Relaxed structures: Yb3Si5

In Yb3Si5, one Si atom in 15 (3-fold site) was replaced by Zn, Ga or Ge. All runs used one cell of 24 atoms, in which the atoms and the lattice relaxed.

Yb3Si5 (P31m), relaxed in r2SCAN:
{"group": "P31m", "cell": {"a": 6.651, "c": 4.121}, "sites": [["Si", "2b", "1/3", "2/3", 0.5003], ["Si", "3c", 0, 0.2878, 0.4998], ["Yb", "3c", 0, 0.6468, 0]]}

Zn substituting for Si (3-fold site) in Yb3Si5 (P31m), 1 in 15, relaxed in r2SCAN:
{"group": "R3", "cell": {"a": 11.377, "c": 12.566}, "sites": [["Si", "3a", 0, 0, 0.1696], ["Si", "3a", 0, 0, 0.8309], ["Si", "9b", 0.0007, 0.6684, 0.8333], ["Si", "9b", 0.087, 0.2432, 0.8336], ["Si", "9b", 0.0882, 0.5155, 0.1669], ["Si", "9b", 0.0926, 0.2405, 0.1663], ["Yb", "9b", 0.2123, 0.1195, 0.0003], ["Yb", "9b", 0.2126, 0.7619, 0.3336], ["Yb", "9b", 0.2137, 0.7643, 0.9994], ["Zn", "3a", 0, 0, 0.4995]]}

Zn substituting for Si (3-fold site) in Yb3Si5 (P31m), 1 in 15, relaxed in PBEsol:
{"group": "R3", "cell": {"a": 11.086, "c": 12.532}, "sites": [["Si", "3a", 0, 0, 0.4981], ["Si", "3a", 0, 0, 0.8359], ["Si", "9b", 0.0007, 0.6659, 0.1667], ["Si", "9b", 0.0791, 0.2505, 0.5], ["Si", "9b", 0.0818, 0.5006, 0.8338], ["Si", "9b", 0.0854, 0.2478, 0.8329], ["Yb", "9b", 0.2101, 0.7572, 0.0006], ["Yb", "9b", 0.2103, 0.1217, 0.6672], ["Yb", "9b", 0.2114, 0.7596, 0.6655], ["Zn", "3a", 0, 0, 0.1661]]}

Ga substituting for Si (3-fold site) in Yb3Si5 (P31m), 1 in 15, relaxed in r2SCAN:
{"group": "R3", "cell": {"a": 11.633, "c": 12.338}, "sites": [["Ga", "3a", 0, 0, 0.5], ["Si", "3a", 0, 0, 0.1683], ["Si", "3a", 0, 0, 0.8316], ["Si", "9b", 0.0004, 0.6668, 0.5], ["Si", "9b", 0.0946, 0.5279, 0.1672], ["Si", "9b", 0.0978, 0.5292, 0.4999], ["Si", "9b", 0.0984, 0.5303, 0.833], ["Yb", "9b", 0.2154, 0.1165, 0], ["Yb", "9b", 0.216, 0.7678, 0.3342], ["Yb", "9b", 0.2164, 0.7687, 0.9992]]}

Ga substituting for Si (3-fold site) in Yb3Si5 (P31m), 1 in 15, relaxed in PBEsol:
{"group": "R3", "cell": {"a": 11.109, "c": 12.5}, "sites": [["Ga", "3a", 0, 0, 0.4989], ["Si", "3a", 0, 0, 0.1681], ["Si", "3a", 0, 0, 0.8325], ["Si", "9b", 0.0015, 0.6679, 0.4999], ["Si", "9b", 0.0793, 0.4963, 0.1671], ["Si", "9b", 0.0824, 0.249, 0.8332], ["Si", "9b", 0.085, 0.5046, 0.8333], ["Yb", "9b", 0.2107, 0.1214, 0.0008], ["Yb", "9b", 0.2108, 0.757, 0.3341], ["Yb", "9b", 0.2112, 0.7589, 0.9984]]}

Ge substituting for Si (3-fold site) in Yb3Si5 (P31m), 1 in 15, relaxed in r2SCAN:
{"group": "R3", "cell": {"a": 11.494, "c": 12.42}, "sites": [["Ge", "3a", 0, 0, 0.4989], ["Si", "3a", 0, 0, 0.1671], ["Si", "3a", 0, 0, 0.8335], ["Si", "9b", 0.0017, 0.6678, 0.4999], ["Si", "9b", 0.0878, 0.5149, 0.1666], ["Si", "9b", 0.094, 0.2379, 0.8334], ["Si", "9b", 0.0947, 0.5243, 0.8336], ["Yb", "9b", 0.2146, 0.7626, 0.333], ["Yb", "9b", 0.2147, 0.1178, 0.001], ["Yb", "9b", 0.2147, 0.7645, 0.9993]]}

Ge substituting for Si (3-fold site) in Yb3Si5 (P31m), 1 in 15, relaxed in PBEsol:
{"group": "R3", "cell": {"a": 11.133, "c": 12.423}, "sites": [["Ge", "3a", 0, 0, 0.499], ["Si", "3a", 0, 0, 0.1669], ["Si", "3a", 0, 0, 0.8336], ["Si", "9b", 0, 0.6646, 0.1665], ["Si", "9b", 0.0775, 0.4933, 0.1668], ["Si", "9b", 0.0848, 0.247, 0.8334], ["Si", "9b", 0.085, 0.5054, 0.8335], ["Yb", "9b", 0.2115, 0.7582, 0.9989], ["Yb", "9b", 0.2116, 0.1212, 0.001], ["Yb", "9b", 0.2117, 0.7567, 0.3333]]}
